Crystal record: Zr2Au2GaAl (P-6m2)

Zr2Au2GaAl was modelled from Zr2Pt2GaAl (P-6m2) by replacing Pt by Au.

How was it computed?
Structure relaxed by r2SCAN in our DFT code. Relaxed separately: PBEsol (our DFT code).

Computing times, on virtual CPUs of a shared AMD EPYC server
Method | k-points | One run
r2SCAN (our DFT code) | 10×10×7 | 52 s on 1 CPU
r2SCAN (VASP) | 10×10×7 | not given
PBEsol (our DFT code) | 10×10×7 | 33 s on 1 CPU
LAK (VASP) | 10×10×7 | not given
HSE06 (our DFT code) | 8×8×6 | 39 s on 6 CPUs
HISS (our DFT code) | 8×8×6 | 36 s on 6 CPUs
One run is the wall time to compute the 6-atom cell from scratch, at fixed geometry with those k-points, plus any analysis of its bands, orbitals and charges, which differs between methods.

A machine-learned potential finds that this structure, once disturbed, distorts and gains at least 20 meV per atom. The plasma energy is the unscreened one, from the bands' slopes on the Fermi surface, which was sampled on a fine grid of its own, and not on the k-mesh. It is not the plasmon's energy, which is shifted by transitions between bands. Among metals that have been measured, Drude fits to optical data mostly come within 10% of such values for simple and noble metals. They are up to about 40% lower for transition metals and their compounds, and lower still for strongly correlated ones. The mean over directions is a root mean square. Spin-orbit coupling can matter with Au: in tests on metals with 5d elements, it lowered the plasma energy by 5% typically and 17% at most. The product ρλ of resistivity and mean free path follows from the Fermi surface alone, which was sampled on a fine grid of its own, and not on the k-mesh. It assumes one mean free path λ for all electrons, and gives neither ρ nor λ by itself. The smaller it is, the less resistivity a thin film's or wire's surfaces add. As a guide to real films it is rough: among metals that have been measured, fits to resistivity against thickness match it for some, and are larger for most, at times tenfold. The mean over directions is a harmonic one, and can be far from the value in any one direction: here the values in the basal plane and along c differ by a factor of up to 2.2. Spin-orbit coupling can matter with Au: in tests on W and Pt, it raised ρλ by 10 to 25%.

Where are the atoms?
The crystal is hexagonal (P-6m2). Its primitive cell in fractional coordinates:
a, b, c = 4.44, 4.44, 6.437 Å; α, β, γ = 90°, 90°, 120°
Al 0.6667 0.3333 0
Ga 0.3333 0.6667 0.5
Zr 0 0 0.2509
Zr 0 0 0.7491
Au 0.3333 0.6667 0
Au 0.6667 0.3333 0.5

What does the calculation predict?
Method | Formation energy (eV/atom) | Volume per atom (Å³) | Drude plasma energy (mean over directions), in eV | Resistivity times mean free path, ρλ (mean over directions), in 10⁻¹⁶ Ω m²
r2SCAN | −0.647 | 18.31 | 3.82 | 14.7
PBEsol | −0.642 | 17.81 | 4.29 | 11.0

It has no band gap in r2SCAN, and the states at the Fermi level are mainly Zr d. It has none in HSE06 or HISS either.

What is known of its stability?
At 0 K, PBEsol finds it unstable, with imaginary vibration at the zone centre (down to 61i cm⁻¹).